Relaxed structures: Mg7ZnO8

In Mg7ZnO8, one O atom in 32 (site 3 of 8) was replaced by F or S. All runs used one cell of 64 atoms, in which the atoms and the lattice relaxed.

Mg7ZnO8 (Cm), relaxed in r2SCAN:
{"group": "Cm", "cell": {"a": 21.063, "b": 3.28, "c": 5.673, "beta": 105.62}, "sites": [["Mg", "2a", 0.0013, 0, 0.336], ["Mg", "2a", 0.0015, 0.5, 0.8332], ["Mg", "2a", 0.1271, 0.5, 0.2955], ["Mg", "2a", 0.2514, 0.5, 0.0851], ["Mg", "2a", 0.2516, 0, 0.5844], ["Mg", "2a", 0.3761, 0.5, 0.543], ["Mg", "2a", 0.3766, 0, 0.0433], ["O", "2a", 0.0993, 0, 0.4308], ["O", "2a", 0.0995, 0.5, 0.9343], ["O", "2a", 0.2246, 0.5, 0.3916], ["O", "2a", 0.2258, 0, 0.8925], ["O", "2a", 0.3493, 0, 0.6826], ["O", "2a", 0.3493, 0.5, 0.1824], ["O", "2a", 0.4737, 0.5, 0.6407], ["O", "2a", 0.4747, 0, 0.1413], ["Zn", "2a", 0.1274, 0, 0.7924]]}

F substituting for O (site 3 of 8) in Mg7ZnO8 (Cm), 1 in 32, relaxed in r2SCAN:
64
Lattice="1.5766 -6.5717 -5.4668 -1.5779 -6.5776 5.4736 -9.0189 1.6456 -5.5464" pbc="T T T"
Zn -5.456 -4.932 -8.453
Mg -8.475 -8.212 -7.366
Mg -8.465 -4.929 -7.366
Mg -8.474 -1.642 -7.371
O -6.561 -8.235 -6.808
O -6.551 -4.929 -6.802
O -6.56 -1.62 -6.81
Mg -3.552 -8.219 -5.947
Mg -3.558 -4.929 -5.944
Mg -6.25 -6.581 -5.784
Mg -6.248 -3.274 -5.789
Mg -6.264 -9.78 -5.674
O -1.65 -4.928 -5.398
O -4.356 -6.577 -5.197
O -4.352 -3.276 -5.2
Mg -9.265 -9.859 -4.596
Mg -9.26 -6.579 -4.622
Mg -9.255 -3.28 -4.622
Mg -9.26 -0.002 -4.601
Mg -1.376 -6.573 -4.338
Mg -1.377 -3.283 -4.342
O -7.345 -9.866 -4.061
O -7.332 -6.597 -4.116
O -7.325 -3.262 -4.119
O -7.342 -0.003 -4.067
O 0.525 -6.573 -3.793
Mg -4.342 -9.865 -3.214
Mg -4.327 -6.589 -3.224
Zn -6.896 -4.93 -3.232
Mg -4.327 -3.272 -3.227
Mg -4.317 0.008 -3.211
Zn -7.035 -8.214 -2.986
Zn -7.026 -1.648 -2.984
O -2.432 -9.86 -2.669
O -2.428 -6.574 -2.667
O -2.426 -3.288 -2.668
O -5.103 -4.929 -2.454
O -5.097 -11.507 -2.441
O -5.105 -8.219 -2.449
O -5.089 -1.634 -2.45
Mg -2.174 -11.488 -1.588
Mg -2.157 -8.216 -1.604
Mg -2.148 -4.932 -1.607
Mg -2.172 -1.657 -1.593
F -8.283 -4.936 -1.154
O -0.246 -8.216 -1.055
O -0.239 -4.93 -1.055
O -0.249 -11.496 -1.038
O -0.249 -1.649 -1.042
Mg -5.123 -8.216 -0.482
Mg -5.107 -4.929 -0.479
Mg -7.831 -6.655 -0.2
O -3.219 -8.216 0.067
O -3.211 -4.931 0.064
O -3.227 -1.65 0.072
O -5.931 -6.561 0.275
O -5.944 -3.302 0.266
Mg -2.944 -6.575 1.118
Mg -2.948 -3.289 1.134
O -1.054 -9.857 1.68
O -1.036 -6.574 1.685
O -1.05 -3.293 1.678
O -3.967 -6.576 2.814
Mg -1.179 -6.577 3.627

F substituting for O (site 3 of 8) in Mg7ZnO8 (Cm), 1 in 32, relaxed in PBEsol:
64
Lattice="1.5789 -6.5916 -5.4787 -1.5802 -6.5985 5.4866 -9.021 1.6512 -5.556" pbc="T T T"
Zn -5.455 -4.947 -8.467
Mg -8.476 -8.237 -7.382
Mg -8.465 -4.944 -7.381
Mg -8.475 -1.646 -7.387
O -6.556 -8.261 -6.825
O -6.547 -4.944 -6.815
O -6.555 -1.623 -6.827
Mg -3.556 -8.244 -5.958
Mg -3.563 -4.944 -5.956
Mg -6.253 -6.603 -5.796
Mg -6.251 -3.282 -5.801
Mg -6.267 -9.812 -5.686
O -1.651 -4.943 -5.409
O -4.356 -6.597 -5.204
O -4.352 -3.286 -5.208
Mg -9.269 -9.89 -4.599
Mg -9.265 -6.601 -4.628
Mg -9.259 -3.289 -4.627
Mg -9.264 -0.001 -4.606
Mg -1.382 -3.293 -4.351
Mg -1.381 -6.593 -4.348
O -7.343 -9.899 -4.06
O -7.331 -6.62 -4.112
O -7.324 -3.271 -4.115
O -7.34 -0.001 -4.067
O 0.524 -6.593 -3.801
Zn -6.889 -4.946 -3.259
Mg -4.349 -9.896 -3.219
Mg -4.335 -6.609 -3.228
Mg -4.334 -3.282 -3.231
Mg -4.322 0.008 -3.216
Zn -7.036 -8.245 -2.989
Zn -7.026 -1.647 -2.988
O -2.433 -9.891 -2.671
O -2.43 -6.594 -2.669
O -2.428 -3.3 -2.67
O -5.111 -8.244 -2.452
O -5.116 -4.944 -2.456
O -5.094 -1.639 -2.453
O -5.102 -11.543 -2.444
Mg -2.175 -11.523 -1.589
Mg -2.158 -8.241 -1.607
Mg -2.145 -4.948 -1.609
Mg -2.172 -1.662 -1.595
F -8.265 -4.951 -1.178
O -0.24 -8.241 -1.055
O -0.231 -4.945 -1.055
O -0.242 -11.532 -1.037
O -0.242 -1.653 -1.042
Mg -5.128 -8.242 -0.48
Mg -5.11 -4.945 -0.477
Mg -7.835 -6.674 -0.199
O -3.219 -8.242 0.069
O -3.21 -4.947 0.065
O -3.229 -1.655 0.073
O -5.931 -6.58 0.279
O -5.945 -3.313 0.269
Mg -2.949 -6.595 1.121
Mg -2.954 -3.299 1.136
O -1.057 -9.888 1.683
O -1.035 -6.594 1.688
O -1.052 -3.303 1.68
O -3.968 -6.597 2.824
Mg -1.18 -6.597 3.633

S substituting for O (site 3 of 8) in Mg7ZnO8 (Cm), 1 in 32, relaxed in r2SCAN:
64
Lattice="1.5802 -6.5968 -5.4838 -1.5813 -6.5987 5.4858 -9.0344 1.6496 -5.5594" pbc="T T T"
Zn -5.461 -4.953 -8.508
Mg -8.485 -8.257 -7.384
Mg -8.484 -4.94 -7.397
Mg -8.487 -1.64 -7.371
O -6.559 -4.946 -6.857
O -6.569 -8.202 -6.816
O -6.57 -1.693 -6.802
Mg -3.533 -8.231 -5.952
Mg -3.559 -4.949 -5.955
Mg -6.252 -6.566 -5.822
Mg -6.247 -3.332 -5.821
Mg -6.227 -9.655 -5.574
O -1.665 -4.945 -5.394
O -4.359 -6.594 -5.224
O -4.358 -3.3 -5.232
Mg -9.259 -9.886 -4.616
Mg -9.278 -6.579 -4.634
Mg -9.276 -3.308 -4.637
Mg -9.271 -0.017 -4.62
Mg -1.35 -6.595 -4.347
Mg -1.349 -3.296 -4.343
O -7.323 -6.626 -4.182
O -7.315 -3.267 -4.176
O -7.356 -9.85 -4.002
O -7.358 -0.055 -4.006
O 0.556 -6.595 -3.814
Mg -4.322 -3.288 -3.258
Mg -4.344 -9.882 -3.193
Mg -4.31 -6.617 -3.246
Zn -6.893 -4.951 -3.235
Mg -4.292 -0.004 -3.171
Zn -7.079 -8.174 -2.957
Zn -7.054 -1.716 -2.954
O -2.443 -9.882 -2.667
O -2.41 -6.609 -2.679
O -2.431 -3.301 -2.695
O -5.133 -8.227 -2.457
O -5.04 -4.951 -2.515
O -5.099 -11.551 -2.448
O -5.096 -1.659 -2.445
Mg -2.211 -11.499 -1.579
Mg -2.126 -8.245 -1.609
Mg -2.185 -4.948 -1.615
Mg -2.206 -1.696 -1.588
S -8.125 -4.963 -1.38
O -0.222 -8.243 -1.064
O -0.257 -4.949 -1.067
O -0.324 -11.5 -1.036
O -0.325 -1.691 -1.041
Mg -5.101 -8.276 -0.491
Mg -5.245 -4.938 -0.519
Mg -7.777 -6.849 -0.069
O -3.211 -8.275 0.044
O -3.302 -4.928 0.025
O -3.229 -1.643 0.086
O -5.902 -3.242 0.331
O -5.853 -6.659 0.352
Mg -3.033 -6.587 1.055
Mg -2.982 -3.313 1.129
O -1.134 -6.59 1.598
O -1.029 -9.882 1.693
O -1.062 -3.319 1.679
O -3.934 -6.596 2.853
Mg -1.402 -6.598 3.557

S substituting for O (site 3 of 8) in Mg7ZnO8 (Cm), 1 in 32, relaxed in PBEsol:
64
Lattice="1.585 -6.6115 -5.4952 -1.5859 -6.6132 5.497 -9.0441 1.6532 -5.5658" pbc="T T T"
Zn -5.463 -4.964 -8.52
Mg -8.492 -8.276 -7.396
Mg -8.491 -4.951 -7.408
Mg -8.493 -1.643 -7.383
O -6.561 -4.957 -6.871
O -6.569 -8.224 -6.831
O -6.571 -1.694 -6.818
Mg -3.538 -8.251 -5.965
Mg -3.564 -4.96 -5.965
Mg -6.257 -6.582 -5.833
Mg -6.252 -3.338 -5.832
Mg -6.234 -9.679 -5.581
O -1.666 -4.956 -5.405
O -4.362 -6.61 -5.233
O -4.361 -3.306 -5.241
Mg -9.269 -9.909 -4.617
Mg -9.286 -6.594 -4.633
Mg -9.284 -3.315 -4.637
Mg -9.282 -0.016 -4.621
Mg -1.354 -6.609 -4.356
Mg -1.352 -3.303 -4.352
O -7.325 -6.641 -4.18
O -7.317 -3.273 -4.175
O -7.361 -9.874 -4
O -7.365 -0.053 -4.004
O 0.555 -6.61 -3.822
Mg -4.318 -6.632 -3.252
Mg -4.331 -3.295 -3.263
Mg -4.352 -9.905 -3.198
Zn -6.9 -4.962 -3.237
Mg -4.301 -0.003 -3.176
Zn -7.084 -8.193 -2.959
Zn -7.06 -1.719 -2.956
O -2.445 -9.904 -2.67
O -2.412 -6.624 -2.682
O -2.434 -3.308 -2.699
O -5.11 -11.577 -2.451
O -5.143 -8.246 -2.463
O -5.051 -4.962 -2.519
O -5.106 -1.662 -2.45
Mg -2.213 -11.525 -1.58
Mg -2.126 -8.263 -1.61
Mg -2.187 -4.959 -1.616
Mg -2.207 -1.699 -1.59
S -8.13 -4.974 -1.386
O -0.216 -8.261 -1.063
O -0.254 -4.96 -1.066
O -0.319 -11.527 -1.036
O -0.32 -1.694 -1.041
Mg -5.11 -8.293 -0.493
Mg -5.256 -4.95 -0.52
Mg -7.789 -6.861 -0.065
O -3.215 -8.293 0.045
O -3.309 -4.939 0.025
O -3.234 -1.647 0.087
O -5.91 -3.252 0.333
O -5.861 -6.671 0.353
Mg -3.04 -6.601 1.058
Mg -2.99 -3.321 1.131
O -1.137 -6.604 1.604
O -1.032 -9.904 1.696
O -1.066 -3.326 1.682
O -3.942 -6.61 2.861
Mg -1.4 -6.612 3.567
